Relaxed structures: Ni3AlAg2Cu9

In Ni3AlAg2Cu9, every Al atom was replaced by Zn, Ir or Pt. Each began in the structure of Ni3AlAg2Cu9, and the atoms and the lattice relaxed within its symmetry.

Ni3AlAg2Cu9 (Cm), spin-polarized, relaxed in PBEsol:
{"group": "Cm", "cell": {"a": 4.47, "b": 7.753, "c": 10.546, "beta": 97.98}, "sites": [["Ag", "4b", 0.4, 0.3334, 0.2015], ["Al", "2a", 0.3917, 0, 0.1771], ["Cu", "2a", 0.0997, 0.5, 0.7997], ["Cu", "2a", 0.2021, 0, 0.6057], ["Cu", "2a", 0.2983, 0.5, 0.4128], ["Cu", "4b", 0.1002, 0.1663, 0.7994], ["Cu", "4b", 0.2023, 0.3333, 0.606], ["Cu", "4b", 0.3076, 0.1635, 0.4126], ["Ni", "2a", 0.4971, 0.5, 0.9885], ["Ni", "4b", 0.4954, 0.1659, 0.9885]]}

Ni3ZnAg2Cu9 (Cm), relaxed in r2SCAN:
{"group": "Cm", "cell": {"a": 4.483, "b": 7.763, "c": 10.592, "beta": 98.03}, "sites": [["Ag", "4b", 0.4001, 0.3333, 0.2003], ["Cu", "2a", 0.1, 0.5, 0.7992], ["Cu", "2a", 0.2017, 0, 0.6058], ["Cu", "2a", 0.299, 0.5, 0.4128], ["Cu", "4b", 0.0996, 0.1668, 0.7992], ["Cu", "4b", 0.2021, 0.3332, 0.6057], ["Cu", "4b", 0.3072, 0.1638, 0.4129], ["Ni", "2a", 0.4983, 0.5, 0.9876], ["Ni", "4b", 0.4943, 0.1652, 0.9876], ["Zn", "2a", 0.3944, 0, 0.1834]]}

Ni3Ag2IrCu9 (Cm), spin-polarized, relaxed in r2SCAN (doubtful):
{"group": "Cm", "cell": {"a": 4.561, "b": 7.905, "c": 10.452, "beta": 98.37}, "sites": [["Ag", "4b", 0.1001, 0.1667, 0.7987], ["Cu", "2a", 0.2069, 0, 0.5881], ["Cu", "2a", 0.3011, 0.5, 0.3955], ["Cu", "2a", 0.3981, 0, 0.2021], ["Cu", "4b", 0.1914, 0.3384, 0.5883], ["Cu", "4b", 0.2973, 0.1682, 0.3952], ["Cu", "4b", 0.4016, 0.3319, 0.2019], ["Ir", "2a", 0.1043, 0.5, 0.8106], ["Ni", "2a", 0.4895, 0.5, 0.0117], ["Ni", "4b", 0.0096, 0.3401, 0.0118]]}

Ni3Ag2PtCu9 (Cm), spin-polarized, relaxed in r2SCAN (doubtful):
{"group": "Cm", "cell": {"a": 4.563, "b": 7.902, "c": 10.481, "beta": 98.35}, "sites": [["Ag", "4b", 0.3997, 0.3334, 0.1986], ["Cu", "2a", 0.1017, 0.5, 0.7975], ["Cu", "2a", 0.1993, 0, 0.6054], ["Cu", "2a", 0.2982, 0.5, 0.4131], ["Cu", "4b", 0.0981, 0.1681, 0.7981], ["Cu", "4b", 0.2028, 0.3321, 0.6049], ["Cu", "4b", 0.3071, 0.1636, 0.413], ["Ni", "2a", 0.0043, 0, 0.9858], ["Ni", "4b", 0.491, 0.1617, 0.986], ["Pt", "2a", 0.3991, 0, 0.1968]]}
